Relaxed structures: Hf3Ti3GeSi2

In Hf3Ti3GeSi2, every Ti atom was replaced by V, Zr or Ta. Each began in the structure of Hf3Ti3GeSi2, and the atoms and the lattice relaxed within its symmetry.

Hf3Ti3GeSi2 (P-62m), relaxed in PBEsol (our DFT code):
{"group": "P-62m", "cell": {"a": 6.983, "c": 3.609}, "sites": [["Ge", "1a", 0, 0, 0], ["Hf", "3f", 0, 0.5927, 0], ["Si", "2d", "1/3", "2/3", 0.5], ["Ti", "3g", 0, 0.2554, 0.5]]}

Hf3Ti3GeSi2 (P-62m), relaxed in LDA (GPAW):
{"group": "P-62m", "cell": {"a": 6.928, "c": 3.577}, "sites": [["Ge", "1a", 0, 0, 0], ["Hf", "3f", 0, 0.5929, 0], ["Si", "2d", "1/3", "2/3", 0.5], ["Ti", "3g", 0, 0.256, 0.5]]}

Hf3Ti3GeSi2 (P-62m), relaxed in HSE06 (our DFT code):
{"group": "P-62m", "cell": {"a": 7.005, "c": 3.656}, "sites": [["Ge", "1a", 0, 0, 0], ["Hf", "3f", 0, 0.592, 0], ["Si", "2d", "1/3", "2/3", 0.5], ["Ti", "3g", 0, 0.2522, 0.5]]}

Hf3V3GeSi2 (P-62m), spin-polarized, relaxed in PBEsol (our DFT code):
{"group": "P-62m", "cell": {"a": 6.776, "c": 3.575}, "sites": [["Ge", "1a", 0, 0, 0], ["Hf", "3f", 0, 0.5912, 0], ["Si", "2d", "1/3", "2/3", 0.5], ["V", "3g", 0, 0.2545, 0.5]]}

Hf3V3GeSi2 (P-62m), spin-polarized, relaxed in LDA (GPAW):
{"group": "P-62m", "cell": {"a": 6.715, "c": 3.56}, "sites": [["Ge", "1a", 0, 0, 0], ["Hf", "3f", 0, 0.5906, 0], ["Si", "2d", "1/3", "2/3", 0.5], ["V", "3g", 0, 0.2539, 0.5]]}

Hf3Zr3GeSi2 (P-62m), relaxed in PBEsol (our DFT code):
{"group": "P-62m", "cell": {"a": 7.328, "c": 3.694}, "sites": [["Ge", "1a", 0, 0, 0], ["Hf", "3f", 0, 0.5945, 0], ["Si", "2d", "1/3", "2/3", 0.5], ["Zr", "3g", 0, 0.2618, 0.5]]}

Hf3Zr3GeSi2 (P-62m), relaxed in LDA (GPAW):
{"group": "P-62m", "cell": {"a": 7.268, "c": 3.664}, "sites": [["Ge", "1a", 0, 0, 0], ["Hf", "3f", 0, 0.5945, 0], ["Si", "2d", "1/3", "2/3", 0.5], ["Zr", "3g", 0, 0.2623, 0.5]]}

Hf3Ta3GeSi2 (P-62m), relaxed in PBEsol (our DFT code):
{"group": "P-62m", "cell": {"a": 7.017, "c": 3.676}, "sites": [["Ge", "1a", 0, 0, 0], ["Hf", "3f", 0, 0.5933, 0], ["Si", "2d", "1/3", "2/3", 0.5], ["Ta", "3g", 0, 0.2589, 0.5]]}

Hf3Ta3GeSi2 (P-62m), relaxed in LDA (GPAW):
{"group": "P-62m", "cell": {"a": 6.975, "c": 3.641}, "sites": [["Ge", "1a", 0, 0, 0], ["Hf", "3f", 0, 0.5936, 0], ["Si", "2d", "1/3", "2/3", 0.5], ["Ta", "3g", 0, 0.2597, 0.5]]}

Hf3Ta3GeSi2 (P-62m), relaxed in HSE06 (our DFT code):
{"group": "P-62m", "cell": {"a": 7.027, "c": 3.741}, "sites": [["Ge", "1a", 0, 0, 0], ["Hf", "3f", 0, 0.5929, 0], ["Si", "2d", "1/3", "2/3", 0.5], ["Ta", "3g", 0, 0.2557, 0.5]]}

Hf3Zr3GeSi2 (P-62m), held on the lattice of Hf3Ti3GeSi2, relaxed in r2SCAN (our DFT code):
{"group": "P-62m", "cell": {"a": 7.022, "c": 3.644}, "sites": [["Ge", "1a", 0, 0, 0], ["Hf", "3f", 0, 0.5933, 0], ["Si", "2d", "1/3", "2/3", 0.5], ["Zr", "3g", 0, 0.2618, 0.5]]}

Hf3Zr3GeSi2 (P-62m), held on the lattice of Hf3Ti3GeSi2, relaxed in PBEsol (our DFT code):
{"group": "P-62m", "cell": {"a": 6.983, "c": 3.609}, "sites": [["Ge", "1a", 0, 0, 0], ["Hf", "3f", 0, 0.5935, 0], ["Si", "2d", "1/3", "2/3", 0.5], ["Zr", "3g", 0, 0.2625, 0.5]]}

Hf3Zr3GeSi2 (P-62m), held on the lattice of Hf3Ti3GeSi2, relaxed in LDA (GPAW):
{"group": "P-62m", "cell": {"a": 6.928, "c": 3.577}, "sites": [["Ge", "1a", 0, 0, 0], ["Hf", "3f", 0, 0.5932, 0], ["Si", "2d", "1/3", "2/3", 0.5], ["Zr", "3g", 0, 0.2629, 0.5]]}
